Computed properties of CaIn2S4 (R3m)

CaIn2S4 was modelled from ZnIn2S4 (R3m) by replacing Zn by Ca.

Structure relaxed by r2SCAN+D3(BJ) in the program VASP. Also run on that structure: the hybrid HSE06+D3(BJ) (VASP). Relaxed separately: rev-vdW-DF2 (VASP) and the machine-learned potential PET-OMAD-S+D3(BJ).

Computing times, on virtual CPUs of a shared Intel Xeon server
Method | k-points | One run
r2SCAN+D3(BJ) (VASP) | 7×7×7 | 3.4 min on 8 CPUs
rev-vdW-DF2 (VASP) | 7×7×7 | 3.4 min on 2 CPUs
revTPSS (VASP) | 7×7×7 | 9.9 min on 2 CPUs
TM (VASP) | 7×7×7 | 9.9 min on 2 CPUs
CAM-B3LYP (VASP) | 4×4×4 | 14 min on 12 CPUs
HSE06+D3(BJ) (VASP) | 4×4×4 | 11 min on 12 CPUs
PET-OMAD-S+D3(BJ) | n/a | under 1 s on 1 CPU
One run is the wall time to compute the 7-atom cell from scratch, at fixed geometry with those k-points, plus any analysis of its bands, orbitals and charges, which differs between methods.

The formation energy's elemental references include the S8 molecule.

The crystal is trigonal, R3m (No. 160, hexagonal axes), with a = 4.235 Å, c = 34.262 Å. Its sites are S 3a (0, 0, 0.8956), 3a (0, 0, 0.6310), 3a (0, 0, 0.4775), 3a (0, 0, 0.0713); Ca 3a (0, 0, 0.9900); In 3a (0, 0, 0.7738), 3a (0, 0, 0.5527). Ca has 5 S at 2.60 to 3.23 Å.

Property | Method and value
Band gap (eV) | r2SCAN+D3(BJ) gives 1.33, HSE06+D3(BJ) gives 1.80, rev-vdW-DF2 gives 0.79
Formation energy (eV/atom) | r2SCAN+D3(BJ) gives −1.110, rev-vdW-DF2 gives −0.957, PET-OMAD-S+D3(BJ) gives −0.963
Volume per atom (Å³) | r2SCAN+D3(BJ) gives 25.34, rev-vdW-DF2 gives 25.78, PET-OMAD-S+D3(BJ) gives 24.45
Harmonic-mean electron mass (m_e) | r2SCAN+D3(BJ) gives 0.222

In r2SCAN+D3(BJ) the valence edge is mainly S p; the conduction edge is mainly In s, S s and S p. CAM-B3LYP typically makes a semiconductor's gap 2.5 eV too wide. The hybrid CAM-B3LYP in the program VASP disagrees on the band gap, giving 4.43 eV.

At 0 K, PET-OMAD-S+D3(BJ) finds it unstable against strain.